Relaxed structures: Hg3SeTe2

In Hg3SeTe2, a fraction x of the Se atoms was replaced by S. Every composition used one cell of 12 atoms with 2 of these sites, and the atoms and the lattice relaxed.

Hg3SeTe2 (Cm), relaxed in optB88-vdW (VASP):
{"group": "Cm", "cell": {"a": 7.963, "b": 13.83, "c": 4.607, "beta": 125.34}, "sites": [["Hg", "2a", 0.3929, 0, 0.9782], ["Hg", "4b", 0.4152, 0.3418, 0.0004], ["Se", "2a", 0.1614, 0, 0.2465], ["Te", "4b", 0.1552, 0.3336, 0.2403]]}

Hg3SeTe2 (Cm), relaxed in mBEEF (VASP):
{"group": "Cm", "cell": {"a": 7.85, "b": 13.616, "c": 4.539, "beta": 125.32}, "sites": [["Hg", "2a", 0.3958, 0, 0.9816], ["Hg", "4b", 0.4141, 0.339, 0.999], ["Se", "2a", 0.1582, 0, 0.2436], ["Te", "4b", 0.1565, 0.3341, 0.2415]]}

Hg3SeTe2 (Cm), relaxed in HSE06 (VASP):
{"group": "Cm", "cell": {"a": 7.881, "b": 13.681, "c": 4.553, "beta": 125.23}, "sites": [["Hg", "2a", 0.3921, 0, 0.9773], ["Hg", "4b", 0.4161, 0.341, 0.0008], ["Se", "2a", 0.1597, 0, 0.2454], ["Te", "4b", 0.1556, 0.334, 0.241]]}

Hg3SeTe2 (Cm), relaxed in AM05 (SIESTA):
{"group": "Cm", "cell": {"a": 7.868, "b": 13.654, "c": 4.552, "beta": 125.33}, "sites": [["Hg", "2a", 0.4308, 0, 0.024], ["Hg", "4b", 0.4047, 0.3403, 0.9986], ["Se", "2a", 0.1613, 0.5, 0.7548], ["Te", "4b", 0.1649, 0.1657, 0.7588]]}

Hg6SeSTe4 (Cm), relaxed in PBEsol (Quantum ESPRESSO):
{"group": "Cm", "cell": {"a": 7.765, "b": 13.506, "c": 7.767, "beta": 109.26}, "sites": [["Hg", "2a", 0.387, 0.5, 0.5006], ["Hg", "2a", 0.4052, 0, 0.0215], ["Hg", "4b", 0.4126, 0.3427, 0.9937], ["Hg", "4b", 0.413, 0.1529, 0.4928], ["S", "2a", 0.0326, 0.5, 0.3742], ["Se", "2a", 0.0364, 0, 0.8699], ["Te", "4b", 0.0297, 0.1672, 0.3761], ["Te", "4b", 0.0304, 0.3351, 0.8755]]}

Hg6SeSTe4 (Cm), relaxed in optB88-vdW (VASP):
{"group": "Cm", "cell": {"a": 7.896, "b": 13.752, "c": 7.898, "beta": 109.1}, "sites": [["Hg", "2a", 0.3884, 0.5, 0.4981], ["Hg", "2a", 0.4074, 0, 0.0207], ["Hg", "4b", 0.4111, 0.1524, 0.4944], ["Hg", "4b", 0.4124, 0.3435, 0.9941], ["S", "2a", 0.0326, 0.5, 0.3743], ["Se", "2a", 0.0377, 0, 0.8687], ["Te", "4b", 0.029, 0.1679, 0.3758], ["Te", "4b", 0.0308, 0.3346, 0.876]]}

Hg6SeSTe4 (Cm), relaxed in mBEEF (VASP):
{"group": "Cm", "cell": {"a": 7.797, "b": 13.537, "c": 7.798, "beta": 109.23}, "sites": [["Hg", "2a", 0.4159, 0, 0.9856], ["Hg", "2a", 0.4301, 0.5, 0.5019], ["Hg", "4b", 0.4088, 0.1559, 0.5051], ["Hg", "4b", 0.4097, 0.34, 0.004], ["S", "2a", 0.2899, 0, 0.6261], ["Se", "2a", 0.2879, 0.5, 0.1281], ["Te", "4b", 0.2897, 0.1651, 0.1246], ["Te", "4b", 0.2901, 0.3331, 0.6243]]}

Hg6SeSTe4 (Cm), relaxed in HSE06 (VASP):
{"group": "Cm", "cell": {"a": 7.828, "b": 13.597, "c": 7.822, "beta": 109.34}, "sites": [["Hg", "2a", 0.3888, 0.5, 0.5007], ["Hg", "2a", 0.4047, 0, 0.019], ["Hg", "4b", 0.4119, 0.3416, 0.9941], ["Hg", "4b", 0.4129, 0.1537, 0.4928], ["S", "2a", 0.0326, 0.5, 0.3743], ["Se", "2a", 0.0352, 0, 0.8715], ["Te", "4b", 0.0303, 0.1669, 0.3762], ["Te", "4b", 0.0307, 0.3352, 0.8754]]}

Hg6SeSTe4 (Cm), relaxed in AM05 (SIESTA):
{"group": "Cm", "cell": {"a": 7.809, "b": 13.565, "c": 7.809, "beta": 109.25}, "sites": [["Hg", "2a", 0.4181, 0, 0.9793], ["Hg", "2a", 0.4334, 0.5, 0.497], ["Hg", "4b", 0.4071, 0.1537, 0.5082], ["Hg", "4b", 0.4092, 0.3405, 0.0058], ["S", "2a", 0.2879, 0, 0.6262], ["Se", "2a", 0.2863, 0.5, 0.1284], ["Te", "4b", 0.2902, 0.3335, 0.6238], ["Te", "4b", 0.2908, 0.1643, 0.1255]]}

Hg3STe2 (Cm), relaxed in r2SCAN (VASP):
{"group": "Cm", "cell": {"a": 7.766, "b": 13.552, "c": 4.507, "beta": 125.48}, "sites": [["Hg", "2a", 0.3834, 0, 0.9687], ["Hg", "4b", 0.4207, 0.3484, 0.0059], ["S", "2a", 0.1635, 0, 0.2486], ["Te", "4b", 0.1534, 0.3336, 0.2385]]}

Hg3STe2 (Cm), relaxed in PBEsol (Quantum ESPRESSO):
{"group": "Cm", "cell": {"a": 7.706, "b": 13.436, "c": 4.462, "beta": 125.39}, "sites": [["Hg", "2a", 0.4406, 0, 0.0343], ["Hg", "4b", 0.3986, 0.3483, 0.9922], ["S", "2a", 0.1576, 0.5, 0.7515], ["Te", "4b", 0.168, 0.1663, 0.7618]]}

Hg3STe2 (Cm), relaxed in mBEEF (VASP):
{"group": "Cm", "cell": {"a": 7.744, "b": 13.465, "c": 4.489, "beta": 125.42}, "sites": [["Hg", "2a", 0.0673, 0.5, 0.981], ["Hg", "4b", 0.0977, 0.1549, 0.0127], ["S", "2a", 0.3385, 0, 0.2533], ["Te", "4b", 0.3337, 0.3338, 0.2489]]}

Hg3STe2 (Cm), relaxed in HSE06 (VASP):
{"group": "Cm", "cell": {"a": 7.766, "b": 13.524, "c": 4.494, "beta": 125.32}, "sites": [["Hg", "2a", 0.3825, 0, 0.9677], ["Hg", "4b", 0.4218, 0.3472, 0.0065], ["S", "2a", 0.1616, 0, 0.2473], ["Te", "4b", 0.1537, 0.3341, 0.239]]}

Hg3STe2 (Cm), relaxed in AM05 (SIESTA):
{"group": "Cm", "cell": {"a": 7.75, "b": 13.48, "c": 4.486, "beta": 125.36}, "sites": [["Hg", "2a", 0.443, 0, 0.0372], ["Hg", "4b", 0.3978, 0.3469, 0.9913], ["S", "2a", 0.1586, 0.5, 0.7525], ["Te", "4b", 0.1671, 0.1655, 0.7607]]}
